Computed properties of Zn5Al2 (C2/c)

Zn5Al2 was derived from Ag5Al2 (C2/c) by replacing Ag by Zn.

We optimised the atoms and lattice with plane-wave r2SCAN in VASP, keeping the symmetry.

Computing times, on virtual CPUs of a shared AMD EPYC server
Method | k-points | One run
r2SCAN (VASP) | 7×7×4 | 9.6 min on 16 CPUs
One run is the wall time to compute the 14-atom cell from scratch, at fixed geometry with those k-points, plus any analysis of its bands, orbitals and charges, which differs between methods.

The density of states is a broadened average over interpolated bands, and can be 20% or more from the value at the Fermi level itself.

data_Zn5Al2
_symmetry_space_group_name_H-M 'C2/c'
_symmetry_Int_Tables_number 15
_cell_length_a 12.139
_cell_length_b 4.69
_cell_length_c 7.412
_cell_angle_alpha 90
_cell_angle_beta 91.74
_cell_angle_gamma 90
loop_
_atom_site_label
_atom_site_fract_x
_atom_site_fract_y
_atom_site_fract_z
Al1 0.4276 0.1677 0.1047
Zn1 0 0.1703 0.25
Zn2 0.1431 0.1663 0.5398
Zn3 0.215 0.3353 0.1794

Method | Formation energy (eV/atom) | Volume per atom (Å³) | Density of states within 0.4 eV of E_F (states/eV per atom)
r2SCAN | 0.067 | 15.06 | 0.28

It has no band gap in r2SCAN, and the states at the Fermi level are mainly Zn p, Zn s and Zn d. The machine-learned potential PET-OMAD-S has no result, as it relaxes the crystal to another structure.

In r2SCAN it is unstable against its elements.